Relaxed structures: GaAlNP

Films of GaAlNP with (11-20) faces were cut to different thicknesses. Each has the bulk's composition, and bare surfaces. Indices refer to the conventional cell of the ordered crystal (R3m). The in-plane lattice was held at the bulk's, and all atoms relaxed.

The (11-20) surface of GaAlNP (R3m), 5.1 Å film, relaxed in PBEsol:
12
Lattice="6.281 0.0016 0 -1.8709 5.6326 0 0 0 16.4276" pbc="T T F"
P -0.31 2.751 6.157
Ga 0.352 4.931 6.556
Al 4.269 0.71 6.841
N 4.379 2.55 6.759
P 0.835 0.339 8.214
Ga 1.154 2.702 8.214
Al 3.548 3.416 8.214
N 3.544 5.467 8.214
Al 4.269 0.71 9.587
N 4.379 2.55 9.668
Ga 0.352 4.931 9.871
P -0.31 2.751 10.271

The (11-20) surface of GaAlNP (R3m), 6.9 Å film, relaxed in PBEsol:
16
Lattice="6.281 0.0016 0 -1.8709 5.6326 0 0 0 18.1414" pbc="T T F"
P -0.365 2.745 6.093
Ga 0.304 4.886 6.526
N 4.421 2.474 6.901
Al 4.172 0.653 7.024
Ga 1.169 2.63 8.042
P 0.842 0.289 8.158
Al 3.566 3.423 8.245
N 3.531 5.437 8.221
Al 4.502 0.607 9.897
N 4.466 2.621 9.92
P -0.093 3.106 9.983
Ga 0.234 5.446 10.099
Al 3.236 3.469 11.117
N 3.486 5.29 11.241
Ga 1.239 2.069 11.615
P -1.3 5.561 12.049

The (11-20) surface of GaAlNP (R3m), 8.6 Å film, relaxed in PBEsol:
20
Lattice="6.281 0.0016 0 -1.8709 5.6326 0 0 0 19.8552" pbc="T T F"
P -0.426 2.67 6.081
Ga 0.264 4.82 6.458
N 4.384 2.438 6.945
Al 4.102 0.622 7.113
Ga 1.167 2.609 7.979
P 0.835 0.283 8.068
Al 3.547 3.383 8.321
N 3.53 5.427 8.325
Al 4.597 0.659 9.928
N 4.448 2.688 9.928
P -0.071 3.087 9.928
Ga 0.318 5.406 9.928
Al 3.547 3.383 11.534
N 3.53 5.427 11.53
P 0.835 0.283 11.787
Ga 1.167 2.609 11.876
Al 4.102 0.622 12.742
N 4.384 2.438 12.91
Ga 0.264 4.82 13.397
P -0.426 2.67 13.774

The (11-20) surface of GaAlNP (R3m), 10.3 Å film, relaxed in PBEsol:
24
Lattice="6.281 0.0016 0 -1.8709 5.6326 0 0 0 21.569" pbc="T T F"
P -0.479 2.642 6.075
Ga 0.218 4.805 6.406
N 4.386 2.407 7.029
Al 4.055 0.589 7.169
Ga 1.156 2.566 7.915
P 0.79 0.246 8.03
Al 3.531 3.361 8.386
N 3.5 5.395 8.362
Ga 0.309 5.402 9.843
P -0.05 3.102 9.855
Al 4.571 0.629 9.987
N 4.475 2.661 10.028
N 3.539 5.478 11.541
Al 3.636 3.446 11.582
P 0.886 0.286 11.714
Ga 1.244 2.586 11.726
Al 4.466 0.544 13.183
N 4.436 2.579 13.207
P -0.146 3.062 13.539
Ga 0.221 5.383 13.654
Al 3.12 3.405 14.4
N 3.45 5.224 14.54
Ga 1.153 1.988 15.163
P -1.415 5.459 15.494
